Hexagonal DyV6P6 from first principles

The starting structure is that of NdMn6Ge6 (P6/mmm), with Nd replaced by Dy, Mn replaced by V, and Ge replaced by P.

VASP relaxed the atoms and the lattice in PBE, with PBE PAW potentials (P, V_pv, Dy_3), a 520 eV cutoff, Gaussian smearing of 0.1 eV and 6×6×4 k-points along the computed cell's own vectors. The spins are collinear and spin–orbit coupling is left out, so no moment has an orbital part. An atom's moment is the part within a sphere round it, so the atoms' moments needn't add up to the cell's.

Computing times, on virtual CPUs of a shared server
Method | k-points | Work | Runs | Total CPU time
PBE (VASP) | 6×6×4 | 1 cell of 13 atoms, relaxed | 5 | 2.1 h
A total includes any relaxation, mostly from another method's geometry, and further runs for band edges, spin states, other properties or references, whose cells and meshes can differ.

The 4f electrons of Dy are frozen in the core, as in Dy³⁺, so no computed moment includes theirs. By Hund's rules the free ion has 10 μB, from spin and orbit together, and a crystal's field can lower that. The PBE formation energy is against the pure elements, each relaxed by the same method, and has no fitted corrections. In a test on known compounds, such values lay typically 0.05 eV per atom from measured enthalpies, and over 0.18 in one case of ten. It doesn't show whether the crystal is stable against other compounds.

The crystal is hexagonal (P6/mmm). Its 13-atom cell in POSCAR format:
DyV6P6
1.0
5.1582 0 0
-2.5791 4.4671 0
0 0 7.8283
P V Dy
6 6 1
Direct
0.6667 0.3333 0
0.3333 0.6667 0
0.6667 0.3333 0.5
0.3333 0.6667 0.5
0 0 0.6534
0 0 0.3466
0.5 0.5 0.7416
0.5 0 0.7416
0 0.5 0.7416
0.5 0.5 0.2584
0.5 0 0.2584
0 0.5 0.2584
0 0 0

Spin moments in μB, without the 4f electrons of Dy, in the same order of atoms:
PBE: 0.00 0.00 0.00 0.00 0.00 0.00 0.00 0.00 0.00 0.00 0.00 0.00 0.00

Property | Method and value
Net spin moment of the 13-atom cell, without the 4f electrons of Dy | PBE gives 0.00 μB
Formation energy | PBE gives −0.726 eV/atom
Volume | PBE gives 13.88 Å³ per atom

In PBE the state given has no atom with a moment of 0.1 μB or more, and no gap or one of under 0.1 eV. Its spins started with sizes of 2.5 μB on V. The crystal was first relaxed from a start with parallel spins, and two other patterns of signs were then tried at that geometry. Both ended with much the same moments as the first. An order that wasn't tried may lie lower. The relaxation kept the symmetry of the atoms and their starting spins. Any distortions of under 0.02 Å were then averaged out.